Computed properties of Y2Sc2InN5 (C2/m)

The starting structure is that of ScN (Fm-3m), with 1/5 of the Sc replaced by In and 2/5 of the Sc replaced by Y in one ordered arrangement.

Structure relaxed by LDA in the program Quantum ESPRESSO. Relaxed separately: the machine-learned potential PET-OMat-S+D3(BJ).

Computing times, on virtual CPUs of a shared server
Method | k-points | One run
LDA (Quantum ESPRESSO) | 8×8×8 | 10 min on 8 CPUs
PET-OMat-S+D3(BJ) | n/a | 1.2 s on 1 CPU
One run is the wall time to compute the 10-atom cell from scratch, at fixed geometry with those k-points, plus any analysis of its bands, orbitals and charges, which differs between methods.

{"space_group": "C2/m (No. 12)", "abc_angstrom": [10.727, 3.278, 8.041], "angles": [90, 118.69, 90], "sites": [["N", "2a", 0, 0, 0], ["N", "4i", 0.7968, 0, 0.1816], ["N", "4i", 0.5937, 0, 0.3922], ["Sc", "4i", 0.3972, 0, 0.0966], ["Y", "4i", 0.1993, 0, 0.2951], ["In", "2c", 0, 0, 0.5]]}

Y has 6 N at 2.31 to 2.43 Å; Sc has 6 N at 2.21 to 2.31 Å; In has 6 N at 2.30 to 2.44 Å.

Property | LDA | PET-OMat-S+D3(BJ)
Band gap (eV) | 0.61 | n/a
Formation energy (eV/atom) | −1.728 | −1.566
Volume per atom (Å³) | 12.40 | 12.80
Bulk modulus (GPa) | n/a | 173

In LDA the gap is indirect; the valence edge is mainly N p; the conduction edge is mainly Sc d and Y d.

At 0 K, PET-OMat-S+D3(BJ) finds no imaginary vibration in a supercell of 80 atoms.